Relaxed structures: CdTe

Biaxial strain was applied to CdTe in the (110) plane. Positive strain is tensile. The atoms and the rest of the lattice relaxed, so that the only stress is the imposed one.

CdTe (F-43m), +0.5% biaxial strain in the (110) plane, relaxed in PBEsol (VASP):
{"group": "Imm2", "cell": {"a": 4.57, "b": 4.614, "c": 6.526}, "sites": [["Cd", "2a", 0, 0, 0.999], ["Te", "2b", 0, 0.5, 0.751]]}

CdTe (F-43m), +1% biaxial strain in the (110) plane, relaxed in PBEsol (VASP):
{"group": "Imm2", "cell": {"a": 4.549, "b": 4.637, "c": 6.558}, "sites": [["Cd", "2a", 0, 0, 0.9981], ["Te", "2b", 0, 0.5, 0.7519]]}

CdTe (F-43m), +1% biaxial strain in the (110) plane, other dimensions held, relaxed in PBEsol (VASP):
{"group": "Imm2", "cell": {"a": 4.591, "b": 4.637, "c": 6.558}, "sites": [["Cd", "2a", 0, 0, 0.9991], ["Te", "2b", 0, 0.5, 0.7509]]}
